Relaxed structures: In3Ga3Al2N8

In In3Ga3Al2N8, one Al atom in 4 was replaced by B, Cd or Hg. All runs used one cell of 32 atoms, in which the atoms and the lattice relaxed.

In3Ga3Al2N8 (C222), relaxed in r2SCAN:
{"group": "C222", "cell": {"a": 9.276, "b": 9.35, "c": 4.638}, "sites": [["Al", "4k", 0.25, 0.25, 0.9951], ["Ga", "2a", 0, 0, 0], ["Ga", "4h", 0, 0.2445, 0.5], ["In", "2b", 0, 0.5, 0], ["In", "4f", 0.2458, 0, 0.5], ["N", "8l", 0.1207, 0.1337, 0.2246], ["N", "8l", 0.1277, 0.3562, 0.7493]]}

B substituting for Al in In3Ga3Al2N8 (C222), 1 in 4, relaxed in r2SCAN:
32
Lattice="4.6538 -4.5812 4.5911 4.6395 4.5667 4.5911 -4.6538 4.5812 4.5911" pbc="T T T"
Ga 2.254 0.043 2.25
N 3.303 -1.146 3.404
N -1.328 3.409 3.431
N 1.216 1.087 3.557
N 3.423 3.479 3.557
Al 2.327 -2.291 4.559
Al -2.327 2.291 4.57
Al 2.32 2.283 4.604
N 1.258 -1.089 5.642
N -3.422 3.47 5.628
N 3.329 1.154 5.726
N 1.311 3.413 5.726
In 4.676 -2.323 6.855
Ga 2.288 0.047 6.932
In 0.032 2.238 6.926
In 4.607 2.328 6.926
Ga 2.352 4.52 6.932
N 5.99 1.131 7.995
N 1.313 5.739 8.022
N 1.359 1.245 8.28
N 3.281 3.321 8.28
Ga 0.035 0.042 9.196
In 4.611 0.04 9.19
In 0.029 4.527 9.19
Ga 4.605 4.524 9.196
B 2.32 2.283 9.257
N 8.035 1.075 10.233
N 3.189 1.31 10.198
N 1.451 3.257 10.198
N 3.408 5.678 10.219
In 4.618 2.309 11.446
Ga 2.386 4.524 11.433

B substituting for Al in In3Ga3Al2N8 (C222), 1 in 4, relaxed in PBEsol:
32
Lattice="4.6466 -4.5819 4.5874 4.6285 4.5636 4.5874 -4.6466 4.5819 4.5874" pbc="T T T"
Ga 2.251 0.046 2.245
N 3.298 -1.144 3.399
N -1.324 3.411 3.427
N 1.21 1.083 3.552
N 3.419 3.481 3.552
Al 2.323 -2.291 4.559
Al -2.323 2.291 4.57
Al 2.314 2.282 4.596
N 1.257 -1.085 5.642
N -3.419 3.473 5.625
N 3.325 1.152 5.721
N 1.303 3.412 5.721
In 4.668 -2.323 6.849
Ga 2.283 0.05 6.929
In 0.031 2.237 6.922
In 4.597 2.326 6.922
Ga 2.345 4.513 6.929
N 5.977 1.126 7.986
N 1.306 5.735 8.015
N 1.363 1.254 8.279
N 3.265 3.309 8.279
Ga 0.037 0.047 9.188
In 4.602 0.039 9.185
B 2.314 2.282 9.237
In 0.027 4.524 9.185
Ga 4.592 4.517 9.188
N 8.018 1.067 10.229
N 3.181 1.312 10.184
N 1.448 3.251 10.184
N 3.401 5.673 10.213
In 4.607 2.304 11.436
Ga 2.377 4.517 11.42

B substituting for Al in In3Ga3Al2N8 (C222), 1 in 4, relaxed in r2SCAN+D3(BJ):
32
Lattice="4.6416 -4.5676 4.5769 4.6256 4.5515 4.5769 -4.6416 4.5676 4.5769" pbc="T T T"
Ga 2.248 0.043 2.243
N 3.293 -1.142 3.393
N -1.325 3.399 3.421
N 1.212 1.083 3.547
N 3.413 3.468 3.547
Al 2.321 -2.284 4.545
Al -2.321 2.284 4.557
Al 2.313 2.276 4.589
N 1.256 -1.085 5.624
N -3.413 3.46 5.61
N 3.319 1.15 5.708
N 1.307 3.402 5.708
In 4.663 -2.316 6.834
Ga 2.28 0.047 6.911
In 0.032 2.231 6.905
In 4.594 2.321 6.905
Ga 2.346 4.504 6.911
N 5.974 1.126 7.97
N 1.309 5.72 7.998
N 1.356 1.242 8.256
N 3.27 3.309 8.256
Ga 0.035 0.043 9.167
In 4.598 0.039 9.163
B 2.313 2.276 9.226
In 0.028 4.513 9.163
Ga 4.591 4.508 9.167
N 8.012 1.069 10.201
N 3.179 1.305 10.166
N 1.446 3.247 10.166
N 3.397 5.659 10.187
In 4.605 2.299 11.411
Ga 2.378 4.508 11.397

Cd substituting for Al in In3Ga3Al2N8 (C222), 1 in 4, relaxed in r2SCAN:
32
Lattice="4.6748 -4.6843 4.6752 4.7156 4.7252 4.6752 -4.6748 4.6843 4.6752" pbc="T T T"
In 0.01 2.296 2.345
Ga 2.298 -0.032 2.379
N 3.354 -1.214 3.541
N -1.341 3.485 3.51
N 1.291 1.163 3.633
N 3.425 3.562 3.633
Al 2.337 -2.342 4.659
Ga 0.03 0.044 4.667
Al -2.337 2.342 4.654
Al 2.358 2.363 4.705
In 0.035 4.674 4.659
Ga 4.685 4.681 4.667
N 1.235 -1.155 5.701
N -3.414 3.55 5.728
N 3.332 1.22 5.866
N 1.384 3.505 5.866
N 5.907 -1.004 6.013
N -1.192 5.729 6.013
Ga 2.285 -0.043 6.974
In 0.001 2.323 6.995
In 4.715 2.402 6.995
Ga 2.43 4.769 6.974
N 1.103 0.939 8.14
N 3.612 3.786 8.14
N 6.036 1.255 8.216
N 1.382 5.924 8.185
Cd 2.358 2.363 9.31
In 0.006 4.736 9.335
N 8.155 1.196 10.376
N 3.455 5.86 10.404
In 4.705 2.429 11.695
Ga 2.417 4.758 11.73

Cd substituting for Al in In3Ga3Al2N8 (C222), 1 in 4, relaxed in PBEsol:
32
Lattice="4.6674 -4.683 4.6703 4.7055 4.7213 4.6703 -4.6674 4.683 4.6703" pbc="T T T"
In 0.01 2.296 2.342
Ga 2.293 -0.032 2.374
N 3.351 -1.211 3.534
N -1.337 3.486 3.505
N 1.285 1.159 3.625
N 3.42 3.563 3.625
Al 2.334 -2.341 4.657
Ga 0.029 0.043 4.664
Al -2.334 2.341 4.653
Al 2.353 2.361 4.695
In 0.032 4.672 4.655
Ga 4.677 4.679 4.664
N 1.232 -1.151 5.699
N -3.411 3.551 5.725
N 3.328 1.217 5.86
N 1.377 3.504 5.86
N 5.901 -1.013 5.999
N -1.195 5.734 5.999
Ga 2.283 -0.041 6.969
In 0.002 2.323 6.989
In 4.704 2.399 6.989
Ga 2.423 4.762 6.969
N 1.107 0.947 8.138
N 3.599 3.774 8.138
N 6.022 1.25 8.204
N 1.375 5.918 8.176
Cd 2.353 2.361 9.3
In 0.006 4.732 9.326
N 8.141 1.19 10.369
N 3.449 5.853 10.395
In 4.696 2.425 11.683
Ga 2.413 4.753 11.715

Cd substituting for Al in In3Ga3Al2N8 (C222), 1 in 4, relaxed in r2SCAN+D3(BJ):
32
Lattice="4.6597 -4.6693 4.6601 4.7018 4.7116 4.6601 -4.6597 4.6693 4.6601" pbc="T T T"
In 0.011 2.288 2.336
Ga 2.289 -0.032 2.372
N 3.343 -1.21 3.53
N -1.337 3.474 3.498
N 1.288 1.159 3.623
N 3.414 3.552 3.623
Al 2.33 -2.335 4.645
Al -2.33 2.335 4.64
In 0.035 4.659 4.643
Ga 0.03 0.045 4.653
Al 2.351 2.356 4.689
Ga 4.671 4.667 4.653
N 1.232 -1.151 5.682
N -3.403 3.539 5.71
N 3.321 1.216 5.848
N 1.381 3.496 5.848
N 5.89 -1 5.994
N -1.189 5.712 5.994
Ga 2.279 -0.044 6.951
In 0.001 2.317 6.972
In 4.7 2.394 6.972
Ga 2.423 4.755 6.951
N 1.1 0.936 8.114
N 3.601 3.776 8.114
N 6.019 1.252 8.19
N 1.379 5.907 8.158
Cd 2.351 2.356 9.278
In 0.007 4.722 9.303
N 8.13 1.193 10.342
N 3.445 5.842 10.37
In 4.691 2.424 11.657
Ga 2.413 4.744 11.692

Hg substituting for Al in In3Ga3Al2N8 (C222), 1 in 4, relaxed in r2SCAN:
32
Lattice="4.6578 -4.6958 4.6852 4.7066 4.7449 4.6852 -4.6578 4.6958 4.6852" pbc="T T T"
In 0.017 2.296 2.348
Ga 2.283 -0.046 2.398
N -1.334 3.49 3.515
N 3.348 -1.22 3.555
N 1.29 1.167 3.644
N 3.417 3.578 3.644
Al 2.329 -2.348 4.669
Ga 0.032 0.054 4.686
Al -2.329 2.348 4.664
Al 2.353 2.372 4.715
In 0.035 4.686 4.661
Ga 4.674 4.691 4.686
N 1.228 -1.161 5.708
N -3.403 3.554 5.746
N 3.322 1.224 5.876
N 1.385 3.521 5.876
N 5.881 -0.975 6.053
N -1.175 5.72 6.053
Ga 2.287 -0.055 6.976
In 0.009 2.338 7.01
In 4.697 2.407 7.01
Ga 2.419 4.8 6.976
N 1.087 0.91 8.136
N 3.62 3.834 8.136
N 6.016 1.269 8.24
N 1.382 5.95 8.2
Hg 2.353 2.372 9.31
In 0.014 4.755 9.346
N 8.137 1.21 10.394
N 3.452 5.887 10.431
In 4.69 2.449 11.718
Ga 2.424 4.791 11.769

Hg substituting for Al in In3Ga3Al2N8 (C222), 1 in 4, relaxed in PBEsol:
32
Lattice="4.6526 -4.6944 4.6793 4.6972 4.7395 4.6793 -4.6526 4.6944 4.6793" pbc="T T T"
In 0.016 2.298 2.345
Ga 2.278 -0.045 2.392
N 3.346 -1.218 3.547
N -1.331 3.491 3.509
N 1.284 1.162 3.635
N 3.413 3.577 3.635
Al 2.326 -2.347 4.666
Ga 0.031 0.052 4.681
Al -2.326 2.347 4.661
Al 2.349 2.37 4.704
In 0.032 4.684 4.657
Ga 4.667 4.688 4.681
N 1.224 -1.158 5.705
N -3.401 3.555 5.741
N 3.319 1.221 5.868
N 1.378 3.519 5.868
N 5.877 -0.985 6.036
N -1.18 5.725 6.036
Ga 2.286 -0.053 6.97
In 0.01 2.336 7.003
In 4.687 2.403 7.003
Ga 2.412 4.792 6.97
N 1.092 0.92 8.133
N 3.605 3.82 8.133
N 6.003 1.263 8.227
N 1.375 5.943 8.188
Hg 2.349 2.37 9.299
In 0.013 4.75 9.336
N 8.126 1.203 10.385
N 3.446 5.879 10.42
In 4.681 2.442 11.704
Ga 2.419 4.785 11.75

Hg substituting for Al in In3Ga3Al2N8 (C222), 1 in 4, relaxed in r2SCAN+D3(BJ):
32
Lattice="4.6437 -4.6812 4.6695 4.6931 4.7308 4.6695 -4.6437 4.6812 4.6695" pbc="T T T"
In 0.018 2.289 2.339
Ga 2.274 -0.046 2.39
N 3.338 -1.216 3.543
N -1.329 3.479 3.502
N 1.287 1.164 3.633
N 3.406 3.567 3.633
Al -2.322 2.341 4.649
In 0.035 4.671 4.644
Al 2.322 -2.341 4.654
Ga 0.033 0.055 4.672
Al 2.347 2.365 4.699
Ga 4.661 4.676 4.672
N 1.224 -1.157 5.689
N -3.393 3.542 5.727
N 3.312 1.219 5.857
N 1.381 3.511 5.857
N 5.866 -0.971 6.032
N -1.172 5.702 6.032
Ga 2.282 -0.056 6.953
In 0.01 2.332 6.987
In 4.683 2.399 6.987
Ga 2.411 4.786 6.953
N 1.084 0.907 8.11
N 3.609 3.824 8.11
N 5.999 1.266 8.213
N 1.379 5.933 8.172
Hg 2.347 2.365 9.276
In 0.014 4.741 9.314
N 8.113 1.207 10.358
N 3.442 5.869 10.396
In 4.675 2.442 11.678
Ga 2.419 4.777 11.729
